Relaxed structures: Rh2CoSn

Films of Rh2CoSn with (100) faces were cut to different thicknesses. Each has the bulk's composition, and bare surfaces. The in-plane lattice was held at the bulk's, and all atoms relaxed.

Rh2CoSn (I4/mmm), spin-polarized, relaxed in N12 (VASP):
{"group": "I4/mmm", "cell": {"a": 4.015, "c": 7.104}, "sites": [["Co", "2a", 0, 0, 0], ["Rh", "4d", 0, 0.5, 0.25], ["Sn", "2b", 0, 0, 0.5]]}

The (100) surface of Rh2CoSn (I4/mmm), 4.0 Å film, spin-polarized, relaxed in PBEsol (VASP):
8
Lattice="7.1371 0 0 0 3.9954 0 0 0 14.9977" pbc="T T F"
Sn 0 1.998 6.11
Rh 2.042 0 6.657
Rh 5.095 0 6.657
Co 3.569 1.998 6.908
Co 0 0 8.089
Rh 1.526 1.998 8.341
Rh 5.611 1.998 8.341
Sn 3.569 0 8.888

The (100) surface of Rh2CoSn (I4/mmm), 6.0 Å film, spin-polarized, relaxed in PBEsol (VASP):
12
Lattice="7.1371 0 0 0 3.9954 0 0 0 16.9953" pbc="T T F"
Sn 0 1.998 6.274
Rh 1.77 0 6.601
Rh 5.367 0 6.601
Co 3.569 1.998 6.734
Co 0 0 8.498
Sn 3.569 0 8.498
Rh 1.62 1.998 8.498
Rh 5.517 1.998 8.498
Co 3.569 1.998 10.261
Rh 1.77 0 10.394
Rh 5.367 0 10.394
Sn 0 1.998 10.722

The (100) surface of Rh2CoSn (I4/mmm), 8.0 Å film, spin-polarized, relaxed in PBEsol (VASP):
16
Lattice="7.1371 0 0 0 3.9954 0 0 0 18.993" pbc="T T F"
Sn 0 1.998 6.36
Rh 1.861 0 6.576
Rh 5.276 0 6.576
Co 3.569 1.998 6.632
Co 0 0 8.416
Rh 1.761 1.998 8.473
Rh 5.376 1.998 8.473
Sn 3.569 0 8.569
Sn 0 1.998 10.424
Rh 1.807 0 10.52
Rh 5.33 0 10.52
Co 3.569 1.998 10.577
Co 0 0 12.361
Rh 1.708 1.998 12.417
Rh 5.429 1.998 12.417
Sn 3.569 0 12.633
